Tetragonal CaS3 from first principles

CaS3 was built from SrS3 (P-421m) by replacing Sr by Ca.

We optimised the atoms and lattice with plane-wave r2SCAN in our DFT code, keeping the symmetry. For comparison we relaxed it with the hybrid HSE06 (VASP), PBEsol (our DFT code) and the machine-learned potential PET-OMAD-S.

Computing times, on virtual CPUs of a shared Intel Xeon server
Method | k-points | One run
r2SCAN (our DFT code) | 4×4×7 | 51 s on 1 CPU
PBEsol (our DFT code) | 4×4×7 | 40 s on 1 CPU
r2SCAN+D3(BJ) (our DFT code) | 4×4×7 | 37 s on 1 CPU
CAM-B3LYP (VASP) | 3×3×4 | not given
HSE06 (VASP) | 3×3×4 | not given
PET-OMAD-S | n/a | under 1 s on 1 CPU
One run is the wall time to compute the 8-atom cell from scratch, at fixed geometry with those k-points, plus any analysis of its bands, orbitals and charges, which differs between methods. Semilocal runs correct the energies, forces and stresses of CAM-B3LYP (VASP) and HSE06 (VASP) for a coarse k-mesh, and a single run's time leaves them out.

The formation energy's elemental references include the S8 molecule. The HSE06 k-mesh is coarse, which can put its gap about 0.05 eV off.

The crystal is tetragonal (P-421m). Its primitive cell in fractional coordinates:
a, b, c = 6.592, 6.592, 3.78 Å; α, β, γ = 90°, 90°, 90°
S 0.5 0 0.1714
S 0 0.5 0.8286
S 0.3104 0.1896 0.4619
S 0.1896 0.6896 0.5381
S 0.6896 0.8104 0.4619
S 0.8104 0.3104 0.5381
Ca 0 0 0
Ca 0.5 0.5 0

At 0 K, r2SCAN finds no imaginary vibration at the zone centre, though BEEF-vdW in the program VASP finds it unstable against strain.

Property | r2SCAN | HSE06 | PBEsol | PET-OMAD-S
Band gap (eV) | 1.88 | 2.64 | 1.34 | n/a
Formation energy (eV/atom) | −1.107 | −0.980 | −1.025 | −1.018
Volume per atom (Å³) | 20.53 | 20.46 | 19.32 | 19.33
Mean static permittivity | 20.2 | n/a | 20.4 | n/a
Bulk modulus (GPa) | n/a | n/a | 51 | 52
Harmonic-mean electron mass (m_e) | 0.619 | 0.499 | 0.508 | n/a

In r2SCAN the gap is nearly direct; the valence edge is mainly S p; the conduction edge is mainly S p. CAM-B3LYP typically makes a semiconductor's gap 2.5 eV too wide. The hybrid CAM-B3LYP in the program VASP disagrees on the band gap, giving 5.79 eV.